Relaxed structures: Hf3Cr2Mn7

One point defect at a time was put into Hf3Cr2Mn7: Mn-on-Hf antisite (20-fold site); Hf vacancy (16-fold site). The perfect cell has 36 atoms. Its lattice was held, and the atoms relaxed.

Hf3Cr2Mn7 (C2/m), spin-polarized, relaxed in PBEsol:
{"group": "C2/m", "cell": {"a": 8.386, "b": 4.842, "c": 8.245, "beta": 109.82}, "sites": [["Cr", "4i", 0.1646, 0.5, 0.994], ["Hf", "2a", 0, 0, 0], ["Hf", "4i", 0.1426, 0, 0.4278], ["Mn", "2d", 0, 0.5, 0.5], ["Mn", "4i", 0.087, 0.5, 0.2504], ["Mn", "8j", 0.1683, 0.2447, 0.7496]]}

A neutral Mn-on-Hf antisite (20-fold site) in Hf3Cr2Mn7 (C2/m), 36-atom cell, spin-polarized, relaxed in PBEsol (doubtful):
{"group": "C2/m", "cell": {"a": 8.386, "b": 14.526, "c": 8.245, "beta": 109.82}, "sites": [["Cr", "4i", 0.175, 0.5, 0.9929], ["Cr", "8j", 0.1593, 0.1611, 0.9945], ["Hf", "4g", 0, 0.3332, 0], ["Hf", "4i", 0.1428, 0, 0.4278], ["Hf", "8j", 0.1423, 0.3332, 0.4272], ["Mn", "2a", 0, 0, 0], ["Mn", "2d", 0, 0.5, 0.5], ["Mn", "4h", 0, 0.1665, 0.5], ["Mn", "4i", 0.0853, 0.5, 0.247], ["Mn", "8j", 0.0871, 0.1661, 0.2503], ["Mn", "8j", 0.1682, 0.0808, 0.7501], ["Mn", "8j", 0.1691, 0.4149, 0.7495], ["Mn", "8j", 0.1692, 0.2511, 0.7529]]}

A neutral Hf vacancy (16-fold site) in Hf3Cr2Mn7 (C2/m), 36-atom cell, spin-polarized, relaxed in PBEsol:
35
Lattice="0 -2.7955 7.757 -7.2629 4.1932 0 -7.2629 -4.1932 0" pbc="T T T"
Cr -12.11 -1.386 0.026
Cr -2.416 -1.386 0.026
Hf -7.263 -4.169 0.07
Cr -7.263 -1.405 0.218
Mn -10.82 -2.14 1.914
Mn -3.706 -2.14 1.914
Mn -7.263 0.103 1.935
Mn -8.483 -2.139 1.988
Mn -6.042 -2.139 1.988
Mn -12.135 -0.022 1.955
Mn -2.391 -0.022 1.955
Mn -8.459 2.129 1.953
Mn -6.067 2.129 1.953
Hf -9.689 0.002 3.313
Hf -4.837 0.002 3.313
Mn -12.058 -1.427 3.878
Mn -2.468 -1.427 3.878
Mn -7.263 -1.335 3.874
Hf -9.545 -2.879 4.383
Hf -4.981 -2.879 4.383
Hf -7.263 1.566 4.379
Mn -12.084 -2.829 5.789
Mn -2.442 -2.829 5.789
Mn -10.873 -0.719 5.779
Mn -8.492 -0.652 5.785
Mn -6.034 -0.652 5.785
Mn -3.653 -0.719 5.779
Mn -8.404 -4.858 5.887
Mn -6.122 -4.858 5.887
Mn -7.263 -2.851 5.873
Hf -9.661 -2.804 7.73
Hf -4.865 -2.804 7.73
Cr -12.052 -1.415 7.699
Cr -2.474 -1.415 7.699
Cr -7.263 -1.346 7.682
